Relaxed structures from a DFT study of interstitial N in SiO2 (P3221)

They can include metastable forms and reference structures, such as a clean host or a free molecule. Learned potentials proposed many of the starting structures, and made any amorphous part.

A periodic cell (NO108Si54, charge -1), relaxed in r2SCAN:
163
Lattice="7.3794 -4.2605 -10.8317 0 8.521 -10.8317 7.3794 4.2605 10.8317" pbc="T T T"
O 8.787 5.431 -17.393
O 5.742 3.634 -16.927
Si 6.251 2.264 -16.267
O 7.72 2.47 -15.628
O 7.787 6.026 -15.017
Si 6.28 6.249 -14.453
Si 8.713 1.991 -14.447
Si 11.23 6.249 -14.432
O 8.186 0.629 -13.76
O 5.784 4.865 -13.777
O 10.702 4.87 -13.776
O 8.784 3.141 -13.312
O 6.32 7.369 -13.278
O 11.252 7.378 -13.273
Si 7.232 0 -12.614
Si 4.801 4.266 -12.647
Si 9.713 4.275 -12.644
O 6.284 1.143 -11.988
O 3.86 5.41 -12.009
O 8.771 5.431 -12.028
O 5.697 3.633 -11.452
O 3.245 7.911 -11.467
O 8.179 7.925 -11.47
O 13.095 7.926 -11.455
O 8.136 -0.641 -11.44
O 10.591 3.65 -11.438
Si 8.645 -2.027 -10.784
Si 6.199 2.242 -10.806
Si 11.122 2.264 -10.811
Si 3.779 6.527 -10.847
Si 8.705 6.534 -10.847
O 10.167 6.739 -10.201
O 5.242 6.767 -10.209
O 7.657 2.439 -10.143
O 5.184 1.737 -9.654
O 10.123 1.705 -9.671
O 2.787 6.027 -9.669
O 7.701 6.019 -9.688
O 12.618 5.95 -9.745
O 7.656 -2.513 -9.599
Si 11.169 6.169 -9.063
Si 6.166 -2.341 -8.968
Si 8.668 1.903 -8.999
Si 3.727 2.015 -9.019
Si 1.33 6.268 -9.021
Si 6.24 6.256 -9.048
O 10.618 4.761 -8.481
O 12.963 9.007 -8.485
O 8.162 0.506 -8.369
O 5.714 4.87 -8.413
O 3.266 9.13 -8.371
O 8.143 9.14 -8.426
O 6.3 7.365 -7.875
O 8.759 3.023 -7.83
O 3.84 3.127 -7.849
O 11.23 7.199 -7.825
O 1.394 7.381 -7.849
N 6.205 -1.304 -7.624
Si 9.707 4.201 -7.263
O 4.827 -1.108 -7.182
Si 4.788 4.27 -7.231
Si 12.095 8.438 -7.236
Si 2.322 8.533 -7.203
Si 7.244 8.511 -7.242
Si 7.245 -0.049 -7.136
O 11.261 1.117 -6.561
O 6.384 1.187 -6.56
O 3.86 5.425 -6.594
O 8.798 5.377 -6.639
O 13.671 5.406 -6.603
O 11.116 9.496 -6.553
O 6.306 9.638 -6.573
O 10.659 3.624 -6.089
O 5.736 3.677 -6.064
O 8.198 7.872 -6.108
O 8.273 -0.562 -5.979
O 0.786 3.691 -6.024
O 3.25 7.911 -6.035
Si 3.987 -1.863 -5.723
Si 8.735 6.496 -5.47
Si 8.751 -1.982 -5.378
Si 1.298 2.277 -5.432
Si 6.27 2.301 -5.409
Si 11.178 2.254 -5.418
Si 3.791 6.527 -5.414
O 5.36 -1.771 -4.819
O 10.241 -1.793 -4.782
O 2.781 2.476 -4.83
O 12.634 2.506 -4.777
O 10.184 6.724 -4.808
O 5.255 6.772 -4.792
O 7.717 2.559 -4.746
O 10.37 10.379 -4.357
O 5.252 1.807 -4.257
O 7.722 5.992 -4.312
O 12.647 6.02 -4.255
O 10.173 1.776 -4.246
O 2.799 6.004 -4.247
O 5.323 10.289 -4.22
Si 8.92 10.547 -3.735
Si 3.782 2.039 -3.638
Si 8.715 2.02 -3.597
Si 13.627 2.009 -3.603
Si 6.289 6.301 -3.642
Si 11.183 6.262 -3.627
O 8.184 0.636 -2.966
O 13.104 0.627 -2.963
O 10.662 4.882 -2.972
O 8.363 9.178 -3.024
O 3.293 0.7 -2.908
O 5.756 4.952 -2.942
O 3.834 3.212 -2.524
O 11.245 7.388 -2.472
O 6.411 7.47 -2.54
O 8.838 11.665 -2.54
O 8.789 3.13 -2.426
O 13.673 3.132 -2.446
Si 7.361 8.609 -1.898
Si 2.327 0.018 -1.813
Si 7.24 0.004 -1.815
Si 12.167 0.016 -1.795
Si 4.778 4.312 -1.829
Si 9.726 4.283 -1.799
O 6.403 9.742 -1.254
O 6.287 1.147 -1.193
O 11.221 1.164 -1.174
O 3.835 5.443 -1.176
O 8.792 5.443 -1.183
O 1.356 1.12 -1.127
O 5.682 3.651 -0.665
O 8.209 7.958 -0.681
O 10.651 3.667 -0.629
Si 6.212 2.266 -0.032
Si 11.155 2.272 0.01
Si 8.707 6.574 -0.03
Si 6.262 10.789 -0.03
O 7.67 2.504 0.6
O 10.155 6.832 0.627
O 2.73 2.492 0.677
O 12.611 2.48 0.655
O 5.199 6.763 0.667
O 7.699 11.034 0.658
O 5.211 1.76 1.13
O 10.119 1.767 1.139
O 7.681 6.066 1.112
Si 3.769 1.995 1.809
Si 8.664 2.012 1.78
Si 6.24 6.267 1.8
O 5.74 4.875 2.445
O 10.471 4.942 2.422
O 8.19 9.141 2.449
O 8.674 3.14 2.926
O 3.88 3.106 2.976
O 6.319 7.377 2.97
Si 4.824 4.241 3.62
Si 9.581 4.294 3.608
Si 7.246 8.529 3.611
O 8.624 5.472 4.19
O 5.767 3.623 4.776
O 10.348 3.697 4.878
Si 6.317 2.245 5.422
O 7.798 2.457 5.993
O 7.714 6.048 6.604

A periodic cell (NO108Si54, charge +1), relaxed in r2SCAN:
163
Lattice="7.3794 -4.2605 -10.8317 0 8.521 -10.8317 7.3794 4.2605 10.8317" pbc="T T T"
O 8.753 5.432 -17.434
O 5.686 3.676 -16.838
Si 6.234 2.288 -16.213
O 7.69 2.54 -15.57
O 7.651 6.026 -15.108
Si 8.694 2.007 -14.419
Si 11.166 6.243 -14.431
Si 6.196 6.267 -14.448
O 8.156 0.615 -13.8
O 5.689 4.886 -13.793
O 10.621 4.858 -13.819
O 11.232 7.345 -13.251
O 6.286 7.394 -13.298
O 8.775 3.094 -13.224
Si 7.219 0.007 -12.633
Si 4.754 4.27 -12.624
Si 9.706 4.266 -12.626
O 6.281 1.144 -11.98
O 3.83 5.422 -11.984
O 8.769 5.418 -11.998
O 8.156 -0.604 -11.455
O 10.675 3.694 -11.465
O 3.253 7.926 -11.469
O 8.159 7.916 -11.487
O 13.099 7.948 -11.455
O 5.678 3.643 -11.45
Si 6.219 2.265 -10.819
Si 3.78 6.545 -10.824
Si 8.697 6.543 -10.838
O 7.695 2.505 -10.206
O 5.247 6.785 -10.198
O 10.159 6.792 -10.2
O 7.772 -2.501 -9.655
O 10.203 1.812 -9.691
O 2.786 6.045 -9.65
O 7.705 6.04 -9.664
O 12.622 6.071 -9.653
O 5.248 1.743 -9.623
Si 6.269 -2.393 -9.173
Si 8.749 2.067 -9.075
Si 3.785 2.024 -8.985
Si 1.322 6.278 -9.021
Si 6.245 6.288 -9.028
Si 11.154 6.289 -9.032
O 8.275 0.642 -8.421
O 5.715 4.906 -8.386
O 10.639 4.908 -8.382
O 3.259 9.16 -8.39
O 8.187 9.159 -8.386
O 13.122 9.181 -8.294
N 6.218 -0.984 -7.94
O 8.774 3.147 -7.878
O 1.381 7.4 -7.857
O 6.308 7.405 -7.862
O 11.218 7.417 -7.87
O 3.872 3.141 -7.826
O 5.068 -0.818 -7.561
Si 7.418 0.202 -7.158
Si 4.777 4.324 -7.208
Si 9.699 4.3 -7.218
Si 2.325 8.54 -7.225
Si 12.124 8.534 -7.165
Si 7.243 8.551 -7.222
O 11.191 1.162 -6.572
O 6.451 1.309 -6.569
O 8.754 5.44 -6.585
O 3.826 5.467 -6.591
O 13.681 5.459 -6.572
O 6.306 9.704 -6.594
O 11.18 9.686 -6.556
O 8.191 -0.626 -6.055
O 3.084 -0.63 -5.968
O 0.776 3.695 -6.027
O 5.711 3.749 -6.015
O 10.619 3.671 -6.05
O 8.175 7.941 -6.05
O 3.242 7.951 -6.033
Si 3.702 -1.997 -5.367
Si 8.704 -2.025 -5.394
Si 1.293 2.303 -5.402
Si 11.144 2.288 -5.409
Si 6.256 2.39 -5.36
Si 3.77 6.562 -5.401
Si 8.694 6.554 -5.412
O 10.148 -1.764 -4.751
O 5.191 -1.746 -4.786
O 2.764 2.514 -4.779
O 12.607 2.514 -4.775
O 5.232 6.791 -4.762
O 10.163 6.775 -4.781
O 7.694 2.62 -4.685
O 5.224 1.779 -4.285
O 5.239 10.277 -4.25
O 10.142 1.791 -4.241
O 2.769 6.041 -4.243
O 12.615 6.031 -4.221
O 7.698 6.057 -4.241
O 10.139 10.24 -4.183
Si 3.768 2.011 -3.618
Si 8.703 2.036 -3.561
Si 13.6 2.009 -3.604
Si 6.235 6.276 -3.603
Si 11.146 6.271 -3.601
Si 8.668 10.514 -3.578
O 3.257 0.62 -2.982
O 8.157 0.634 -2.983
O 13.066 0.621 -2.977
O 5.724 4.872 -2.992
O 10.618 4.886 -2.964
O 8.136 9.135 -2.946
O 3.846 3.127 -2.449
O 8.784 3.109 -2.361
O 13.66 3.114 -2.424
O 6.287 7.366 -2.407
O 11.198 7.384 -2.43
O 8.748 11.646 -2.427
Si 2.325 0.006 -1.813
Si 7.221 0.014 -1.816
Si 12.146 -0.003 -1.805
Si 4.789 4.275 -1.817
Si 9.708 4.289 -1.772
Si 7.215 8.521 -1.771
O 11.18 1.135 -1.183
O 1.397 1.169 -1.181
O 6.284 1.161 -1.182
O 3.871 5.444 -1.188
O 8.779 5.434 -1.128
O 6.285 9.685 -1.15
O 5.714 3.661 -0.642
O 10.668 3.677 -0.616
O 8.159 7.926 -0.599
Si 1.374 2.288 -0.029
Si 6.246 2.276 -0.012
Si 11.132 2.256 -0.029
Si 8.705 6.55 0.039
Si 3.835 6.564 -0.024
Si 6.243 10.81 0.006
O 12.646 2.428 0.56
O 2.816 2.53 0.63
O 7.723 2.495 0.598
O 5.289 6.784 0.631
O 7.705 11.052 0.642
O 10.173 6.778 0.675
O 5.267 1.781 1.177
O 10.181 1.793 1.187
O 7.726 6.038 1.219
Si 3.806 2.019 1.811
Si 8.697 2.019 1.794
Si 6.254 6.286 1.831
O 5.707 4.91 2.469
O 10.631 4.909 2.522
O 8.167 9.161 2.454
O 8.72 3.164 2.935
O 3.843 3.136 2.978
O 6.293 7.411 2.991
Si 4.77 4.286 3.627
Si 9.625 4.289 3.644
Si 7.229 8.561 3.626
O 8.703 5.46 4.244
O 5.695 3.671 4.802
Si 6.235 2.281 5.42
O 7.694 2.508 6.07
O 7.687 6.045 6.602

A periodic cell (NO108Si54, charge +3), relaxed in r2SCAN:
163
Lattice="7.3794 -4.2605 -10.8317 0 8.521 -10.8317 7.3794 4.2605 10.8317" pbc="T T T"
O 8.866 5.62 -17.423
O 5.704 3.547 -16.894
Si 6.252 2.191 -16.196
O 7.707 2.435 -15.554
O 7.705 6.293 -15.184
Si 6.226 6.33 -14.53
Si 8.699 1.946 -14.371
Si 11.252 6.173 -14.393
O 10.632 4.804 -13.833
O 5.754 4.95 -13.828
O 8.184 0.576 -13.685
O 6.191 7.479 -13.398
O 8.746 3.079 -13.216
O 11.424 7.178 -13.108
Si 4.759 4.324 -12.702
Si 7.201 -0.018 -12.55
Si 9.677 4.259 -12.648
O 8.744 5.441 -12.078
O 3.792 5.441 -12.046
O 6.3 1.148 -11.893
O 5.651 3.668 -11.51
O 10.628 3.716 -11.45
O 3.196 7.947 -11.496
O 8.024 7.89 -11.494
O 8.034 -0.708 -11.339
O 13.012 8.071 -11.131
Si 3.679 6.546 -10.866
Si 8.556 6.501 -10.871
Si 6.16 2.324 -10.805
Si 13.496 6.415 -10.702
O 5.123 6.762 -10.198
O 7.621 2.608 -10.103
O 9.977 6.715 -10.115
O 7.592 -3.007 -9.984
O 10.157 1.762 -9.765
O 7.549 5.91 -9.759
O 12.375 5.827 -9.729
O 2.631 6.078 -9.724
O 5.161 1.83 -9.619
Si 8.697 1.869 -9.2
Si 6.123 6.205 -9.071
Si 3.706 2.091 -8.96
Si 10.931 6.044 -9.007
Si 1.262 6.293 -8.913
O 8.14 0.485 -8.53
O 13.005 8.708 -8.534
O 10.331 4.623 -8.447
O 5.58 4.824 -8.427
O 8.111 9.075 -8.436
O 3.296 9.063 -8.32
O 5.591 -0.895 -7.97
O 6.251 7.289 -7.887
O 11.13 7.058 -7.757
O 1.334 7.442 -7.774
O 3.821 3.068 -7.684
O 8.843 2.543 -7.568
N 5.072 -0.108 -7.38
Si 12.1 8.254 -7.252
Si 7.219 8.407 -7.263
Si 4.714 4.317 -7.163
Si 9.668 4.031 -7.096
Si 2.303 8.58 -7.143
Si 8.095 0.89 -6.963
O 11.244 9.52 -6.723
O 3.78 5.479 -6.567
O 6.316 9.542 -6.567
O 11.19 1.036 -6.496
O 6.643 1.41 -6.515
O 8.662 5.102 -6.463
O 13.667 5.323 -6.514
O 8.222 7.715 -6.199
O 8.571 -0.289 -6.022
O 10.748 3.547 -6.025
O 0.787 3.558 -6.019
O 5.729 3.815 -5.992
O 3.148 7.953 -5.919
Si 11.139 10.596 -5.517
Si 8.851 -1.802 -5.402
Si 1.335 2.206 -5.353
Si 8.678 6.381 -5.426
Si 3.729 6.558 -5.352
Si 11.225 2.161 -5.332
Si 6.321 2.5 -5.303
O 5.219 -1.843 -4.931
O 10.167 6.609 -4.85
O 2.829 2.453 -4.809
O 5.21 6.794 -4.758
O 10.268 -1.673 -4.65
O 12.688 2.326 -4.717
O 7.793 2.699 -4.669
O 5.312 1.828 -4.265
O 10.146 10.144 -4.348
O 10.174 1.769 -4.169
O 2.781 5.978 -4.178
O 12.635 5.983 -4.19
O 7.681 6.061 -4.204
O 5.312 10.198 -4.227
Si 8.713 10.469 -3.662
Si 3.831 2.002 -3.626
Si 6.21 6.301 -3.591
Si 11.156 6.251 -3.62
Si 13.685 1.953 -3.507
Si 8.737 2.064 -3.491
O 3.393 0.562 -3.057
O 8.134 0.675 -2.958
O 5.726 4.887 -2.977
O 8.159 9.134 -2.953
O 10.658 4.894 -2.906
O 13.185 0.585 -2.766
O 8.835 11.636 -2.558
O 3.841 3.122 -2.465
O 11.199 7.46 -2.549
O 13.636 3.123 -2.4
O 6.247 7.423 -2.416
O 8.811 3.132 -2.294
Si 2.384 0.008 -1.926
Si 7.138 0.042 -1.843
Si 12.1 -0.007 -1.757
Si 4.757 4.291 -1.833
Si 7.197 8.565 -1.794
Si 9.742 4.317 -1.72
O 1.464 1.23 -1.406
O 11.003 1.055 -1.263
O 6.204 1.202 -1.232
O 3.833 5.48 -1.249
O 6.298 9.804 -1.193
O 8.837 5.482 -1.091
O 5.635 3.695 -0.615
O 10.704 3.654 -0.582
O 8.061 7.959 -0.569
Si 1.26 2.12 -0.079
Si 11.022 2.17 -0.071
Si 3.812 6.573 -0.071
Si 6.141 2.281 -0.032
Si 8.647 6.593 0.062
O 12.553 2.074 0.483
O 7.611 2.474 0.598
O 5.234 6.771 0.642
O 2.604 2.38 0.745
O 10.076 6.903 0.759
Si 13.448 0.808 0.907
O 7.48 11.031 0.868
O 10.062 1.729 1.132
O 5.147 1.752 1.12
O 7.672 5.997 1.202
Si 3.718 1.936 1.828
Si 8.585 1.946 1.758
Si 6.205 6.238 1.826
O 5.652 4.867 2.461
O 10.574 4.892 2.458
O 8.19 9.139 2.542
O 8.656 3.091 2.905
O 3.792 3.086 2.967
O 6.284 7.355 2.989
Si 4.763 4.187 3.623
Si 9.581 4.199 3.581
Si 7.239 8.465 3.664
O 8.723 5.299 4.348
O 10.643 3.469 4.597
O 5.714 3.542 4.753
Si 6.265 2.168 5.391
O 7.737 2.446 5.985
O 7.768 5.988 6.702

A periodic cell (NO108Si54, charge -2, atomic moments summing to 0.7 μB), relaxed in r2SCAN:
163
Lattice="7.3794 -4.2605 -10.8317 0 8.521 -10.8317 7.3794 4.2605 10.8317" pbc="T T T"
O 8.773 5.506 -17.433
O 5.724 3.668 -16.834
Si 6.252 2.229 -16.284
O 7.651 2.429 -15.5
O 7.701 6.032 -15.096
Si 8.673 1.919 -14.36
Si 6.247 6.223 -14.434
Si 11.122 6.269 -14.428
O 5.808 4.795 -13.828
O 10.586 4.887 -13.794
O 8.241 0.537 -13.665
O 11.151 7.395 -13.273
O 8.757 3.084 -13.23
O 6.334 7.314 -13.247
Si 4.855 4.182 -12.671
Si 9.694 4.232 -12.611
Si 7.325 -0.13 -12.491
O 3.968 5.352 -12.038
O 6.348 1.055 -11.945
O 8.777 5.374 -11.93
O 3.752 7.952 -11.873
O 5.77 3.563 -11.499
O 10.659 3.611 -11.473
O 12.982 7.84 -11.455
O 8.16 7.865 -11.425
O 8.152 -0.733 -11.269
Si 4.01 6.618 -11.028
Si 13.498 6.426 -10.861
Si 6.275 2.194 -10.819
Si 8.711 6.498 -10.772
N 1.76 8.541 -10.667
O 5.45 6.745 -10.3
O 7.723 2.479 -10.164
O 10.163 6.79 -10.144
O 2.917 6.33 -9.874
O 12.551 5.951 -9.651
O 7.623 -2.529 -9.625
O 5.258 1.739 -9.649
O 10.184 1.759 -9.631
O 7.779 5.981 -9.552
Si 1.525 7.118 -9.609
Si 6.197 -2.246 -8.998
Si 3.782 1.99 -9.047
Si 8.715 1.963 -9.003
Si 11.135 6.243 -8.97
Si 6.279 6.258 -9.012
O 8.171 0.594 -8.361
O 5.672 4.909 -8.379
O 10.57 4.863 -8.359
O 1.041 4.963 -8.444
O 8.151 9.165 -8.373
O 12.995 9.169 -8.356
O 3.444 9.233 -8.21
O 1.372 7.64 -8.077
O 3.852 3.092 -7.873
O 6.29 7.405 -7.865
O 6.267 -1.14 -7.813
O 8.755 3.07 -7.819
O 11.22 7.341 -7.787
Si 7.204 0.018 -7.205
Si 9.653 4.246 -7.187
Si 4.738 4.265 -7.223
Si 7.22 8.548 -7.204
Si 12.138 8.517 -7.159
Si 2.323 8.609 -7.23
O 13.768 5.498 -6.691
O 6.263 1.173 -6.598
O 11.24 1.218 -6.557
O 3.803 5.391 -6.567
O 8.699 5.394 -6.577
O 11.169 9.629 -6.503
O 6.328 9.707 -6.531
O 3.256 -0.627 -6.068
O 0.749 3.703 -6.058
O 5.693 3.661 -6.061
O 8.153 7.902 -6.054
O 8.132 -0.551 -6.006
O 10.58 3.68 -5.99
O 3.097 7.862 -6.023
Si 3.732 -1.999 -5.366
Si 8.688 -1.94 -5.412
Si 1.272 2.33 -5.442
Si 6.156 2.261 -5.404
Si 11.132 2.298 -5.361
Si 3.692 6.498 -5.408
Si 8.646 6.511 -5.41
O 10.148 -1.721 -4.771
O 2.713 2.576 -4.753
O 10.096 6.735 -4.753
O 5.163 6.777 -4.787
O 5.2 -1.796 -4.722
O 7.608 2.475 -4.726
O 12.547 2.537 -4.654
O 12.562 5.931 -4.364
O 5.132 1.739 -4.284
O 10.086 1.745 -4.257
O 7.622 6.003 -4.272
O 2.747 5.98 -4.207
O 5.205 10.292 -4.23
O 10.092 10.298 -4.218
Si 3.66 1.932 -3.604
Si 8.641 1.979 -3.59
Si 13.619 1.985 -3.574
Si 6.159 6.233 -3.634
Si 11.152 6.201 -3.649
Si 8.659 10.573 -3.522
O 3.108 0.535 -3.086
O 13.075 0.588 -2.951
O 5.629 4.842 -3.021
O 10.611 4.833 -2.986
O 8.064 9.161 -2.989
O 8.168 0.585 -2.932
O 6.254 7.322 -2.452
O 11.282 7.317 -2.488
O 3.841 3.027 -2.411
O 8.721 3.107 -2.433
O 13.729 3.055 -2.379
O 8.761 11.588 -2.29
Si 7.233 -0.041 -1.768
Si 12.114 -0.002 -1.796
Si 4.742 4.208 -1.82
Si 9.666 4.258 -1.807
Si 7.162 8.499 -1.823
Si 2.293 0.037 -1.653
O 1.43 1.485 -1.585
O 11.202 1.162 -1.151
O 8.755 5.429 -1.19
O 6.126 9.572 -1.202
O 6.33 1.13 -1.136
O 3.832 5.362 -1.149
O 5.746 3.645 -0.678
O 8.148 7.908 -0.691
O 10.586 3.646 -0.629
Si 1.359 1.968 0.007
Si 6.261 2.279 -0.004
Si 11.136 2.277 0.019
Si 3.798 6.487 0.011
Si 8.708 6.558 -0.018
O 7.58 10.844 0.522
O 7.728 2.527 0.627
O 5.263 6.728 0.626
O 10.195 6.743 0.585
O 2.796 2.455 0.664
O 12.576 2.539 0.673
O 7.731 6.03 1.148
O 5.295 1.822 1.201
O 10.149 1.761 1.192
Si 8.691 2.024 1.822
Si 3.82 2.061 1.825
Si 6.294 6.344 1.821
O 10.629 4.865 2.423
O 5.797 4.972 2.525
O 3.869 3.25 2.921
O 6.371 7.512 2.902
O 8.748 3.136 2.99
Si 7.43 8.675 3.445
Si 4.808 4.344 3.627
Si 9.701 4.284 3.616
O 8.797 5.455 4.233
O 5.681 3.673 4.812
Si 6.228 2.308 5.466
O 7.659 2.59 6.144
O 7.619 5.997 6.487

A periodic cell (NO108Si54, atomic moments summing to 0.8 μB), relaxed in r2SCAN:
163
Lattice="7.3794 -4.2605 -10.8317 0 8.521 -10.8317 7.3794 4.2605 10.8317" pbc="T T T"
O 8.748 5.444 -17.433
O 5.682 3.659 -16.871
Si 6.219 2.276 -16.242
O 7.682 2.507 -15.603
O 7.66 6.028 -15.104
Si 6.197 6.264 -14.459
Si 8.679 2 -14.435
Si 11.158 6.24 -14.444
O 8.15 0.619 -13.789
O 5.695 4.881 -13.797
O 10.624 4.857 -13.817
O 8.745 3.114 -13.265
O 6.28 7.384 -13.296
O 11.212 7.352 -13.274
Si 7.216 -0.001 -12.623
Si 4.765 4.26 -12.626
Si 9.688 4.263 -12.642
O 6.282 1.139 -11.972
O 3.831 5.407 -11.987
O 8.753 5.414 -12.008
O 8.154 -0.624 -11.459
O 5.693 3.637 -11.454
O 10.637 3.667 -11.479
O 3.248 7.914 -11.483
O 8.149 7.911 -11.485
O 13.069 7.921 -11.467
Si 6.21 2.253 -10.804
Si 3.768 6.534 -10.832
Si 8.686 6.533 -10.843
Si 13.603 6.536 -10.833
O 7.678 2.481 -10.171
O 5.232 6.774 -10.199
O 10.148 6.768 -10.202
O 7.737 -2.562 -9.684
O 10.183 1.799 -9.685
O 2.768 6.044 -9.659
O 7.691 6.029 -9.673
O 12.608 6.034 -9.663
O 5.211 1.743 -9.636
Si 6.252 -2.346 -9.109
Si 3.748 2.014 -8.999
Si 8.731 2.02 -9.038
Si 1.304 6.276 -9.024
Si 6.23 6.27 -9.032
Si 11.144 6.266 -9.032
O 8.299 0.611 -8.376
O 5.699 4.89 -8.392
O 10.626 4.881 -8.392
O 3.249 9.146 -8.39
O 8.165 9.138 -8.402
O 13.076 9.12 -8.37
N 6.281 -1.071 -7.926
O 8.764 3.13 -7.866
O 1.366 7.397 -7.859
O 6.295 7.383 -7.863
O 11.198 7.375 -7.86
O 3.837 3.134 -7.837
O 5.026 -0.963 -7.537
Si 7.344 0.096 -7.191
Si 4.765 4.293 -7.215
Si 9.694 4.277 -7.219
Si 2.304 8.544 -7.224
Si 7.232 8.532 -7.229
Si 12.116 8.526 -7.205
O 11.21 1.158 -6.58
O 6.412 1.259 -6.603
O 3.823 5.442 -6.59
O 8.756 5.423 -6.584
O 13.659 5.431 -6.587
O 6.295 9.679 -6.594
O 11.146 9.629 -6.548
O 8.164 7.921 -6.058
O 8.208 -0.574 -6.013
O 0.765 3.676 -6.033
O 5.705 3.711 -6.034
O 10.622 3.661 -6.049
O 3.225 7.934 -6.044
Si 3.716 -1.998 -5.413
Si 8.692 -1.99 -5.406
Si 1.283 2.281 -5.408
Si 6.255 2.334 -5.406
Si 11.149 2.275 -5.413
Si 3.757 6.548 -5.411
Si 8.689 6.539 -5.416
O 5.189 -1.751 -4.786
O 10.152 -1.777 -4.77
O 2.761 2.495 -4.797
O 12.611 2.51 -4.776
O 5.22 6.778 -4.775
O 10.149 6.765 -4.773
O 7.7 2.572 -4.736
O 5.234 1.775 -4.285
O 7.686 6.039 -4.251
O 5.238 10.274 -4.252
O 10.15 1.776 -4.242
O 2.761 6.031 -4.246
O 12.608 6.024 -4.239
O 10.15 10.243 -4.211
Si 3.772 1.999 -3.636
Si 8.696 2.019 -3.59
Si 13.597 2.005 -3.599
Si 6.223 6.266 -3.613
Si 11.145 6.261 -3.603
Si 8.684 10.506 -3.606
O 3.262 0.609 -2.994
O 8.155 0.626 -2.984
O 13.065 0.618 -2.971
O 5.706 4.872 -2.99
O 10.625 4.876 -2.965
O 8.142 9.128 -2.969
O 3.835 3.115 -2.464
O 8.766 3.115 -2.406
O 13.653 3.119 -2.429
O 6.28 7.369 -2.432
O 11.209 7.375 -2.434
O 8.753 11.633 -2.448
Si 2.321 -0.002 -1.83
Si 7.216 0.007 -1.822
Si 12.128 -0.004 -1.81
Si 4.77 4.262 -1.822
Si 9.702 4.269 -1.784
Si 7.213 8.522 -1.798
O 11.158 1.128 -1.192
O 1.39 1.157 -1.203
O 6.277 1.153 -1.188
O 3.848 5.424 -1.186
O 6.282 9.677 -1.165
O 8.772 5.422 -1.15
O 5.697 3.65 -0.648
O 10.646 3.651 -0.626
O 8.151 7.919 -0.628
Si 11.142 2.242 -0.019
Si 1.336 2.253 -0.022
Si 6.229 2.265 -0.017
Si 3.803 6.547 -0.023
Si 8.696 6.544 0.012
O 12.646 2.4 0.545
O 2.792 2.498 0.62
O 7.702 2.486 0.599
O 5.262 6.777 0.62
O 10.157 6.797 0.645
O 7.685 11.035 0.638
O 5.245 1.764 1.165
O 10.159 1.773 1.174
O 7.706 6.033 1.183
Si 3.783 2.004 1.799
Si 8.684 2.005 1.79
Si 6.24 6.273 1.807
O 5.702 4.892 2.443
O 10.525 4.93 2.477
O 8.161 9.154 2.452
O 8.693 3.132 2.945
O 3.837 3.127 2.961
O 6.292 7.391 2.974
Si 4.769 4.272 3.61
Si 9.604 4.273 3.632
Si 7.22 8.542 3.617
O 8.666 5.433 4.251
O 5.697 3.652 4.78
O 10.426 3.623 4.862
Si 6.232 2.267 5.412
O 7.692 2.494 6.054
O 7.687 6.045 6.613
